Computed properties of Ba2SrY3Ag3Ga3 (Imm2)

This crystal was built from SrYAgIn (F-43m) by replacing 66.7% of the Sr by Ba in an ordered pattern, then replacing In by Ga.

How was it computed?
We optimised the atoms and lattice with plane-wave r2SCAN, keeping the symmetry. For comparison we relaxed it with the hybrid HSE06, PBEsol and the machine-learned potential SevenNet-0.

Computing times, on virtual CPUs of a shared AMD EPYC server
Method | k-points | One run
r2SCAN | 6×6×6 | 3.3 min on 1 CPU
PBEsol | 6×6×6 | 2.4 min on 1 CPU
r2SCAN+SOC | 6×6×6 | 5.8 min on 6 CPUs
HSE06 | 6×6×6 | 84 s on 16 CPUs
HSE12 | 6×6×6 | 67 s on 16 CPUs
SevenNet-0 | n/a | under 1 s on 1 CPU
One run is the wall time to compute the 12-atom cell from scratch, at fixed geometry with those k-points, plus any analysis of its bands, orbitals and charges, which differs between methods.

HSE06 tends to make a metal's bands too wide and its moments too large, so a GGA is often nearer to measurement. The density of states is a broadened average over interpolated bands, and can be 20% or more from the value at the Fermi level itself.

What does the calculation predict?
Property | r2SCAN | HSE06 | PBEsol | SevenNet-0
Formation energy (eV/atom) | −0.283 | −0.268 | −0.260 | −0.287
Volume per atom (Å³) | 27.39 | 27.84 | 26.17 | 28.24
Density of states within 0.4 eV of E_F (states/eV per atom) | 0.65 | 0.58 | 0.71 | n/a

It has no band gap in r2SCAN. It has none in HSE06 or HSE12 either.

What is known of its stability?
At 0 K, SevenNet-0 finds almost no stiffness against one strain.

Where are the atoms?
The crystal is orthorhombic (Imm2). Its primitive cell in POSCAR format:
Ba2SrY3Ag3Ga3
1.0
3.8132 -3.8132 0
0 0 -7.5416
3.8086 7.6217 3.7708
Ba Sr Y Ag Ga
2 1 3 3 3
Direct
0.0023 0.0032 0.0046
0.331 0.332 0.6621
0.6667 0.6651 0.3333
0.3348 0.8354 0.6695
0.6667 0.1657 0.3333
0.9986 0.4992 0.9971
0.5052 0.7414 0.0104
0.8281 0.0643 0.6562
0.1667 0.4441 0.3333
0.1667 0.8982 0.3333
0.5038 0.2628 0.0077
0.8295 0.5885 0.659